Crystal record: AuIn4 (C2/m)

AuIn4 was modelled from CuIn4 (C2/m; itself made from In by substitution) by replacing Cu by Au.

We optimised the atoms and lattice with plane-wave PBEsol in VASP, keeping the symmetry. For comparison we relaxed it with the machine-learned potential PET-OMat-S.

Computing times, on virtual CPUs of a shared server
Method | k-points | One run
PBEsol (VASP) | 14×14×4 | not given
SCAN (GPAW) | 14×14×4 | 5.5 min on 8 CPUs
PET-OMat-S | n/a | under 1 s on 1 CPU
One run is the wall time to compute the 5-atom cell from scratch, at fixed geometry with those k-points, plus any analysis of its bands, orbitals and charges, which differs between methods.

The density of states is a broadened average over interpolated bands, and can be 20% or more from the value at the Fermi level itself.

data_AuIn4
_symmetry_space_group_name_H-M 'C2/m'
_symmetry_Int_Tables_number 12
_cell_length_a 6.141
_cell_length_b 3.594
_cell_length_c 11.083
_cell_angle_alpha 90
_cell_angle_beta 100.1
_cell_angle_gamma 90
loop_
_atom_site_label
_atom_site_fract_x
_atom_site_fract_y
_atom_site_fract_z
Au1 0 0.5 0
In1 0.2981 0 0.3923
In2 0.1097 0 0.826

At 0 K, PET-OMat-S finds a vibration that is very soft or unstable.

Property | Method and value
Formation energy (eV/atom) | PBEsol gives −0.058, PET-OMat-S gives −0.086
Volume per atom (Å³) | PBEsol gives 24.08, PET-OMat-S gives 26.23
Bulk modulus (GPa) | PET-OMat-S gives 36
Density of states at E_F (states/eV per atom) | PBEsol gives 0.41

It has no band gap in PBEsol, and the states at the Fermi level are mainly In p and In s.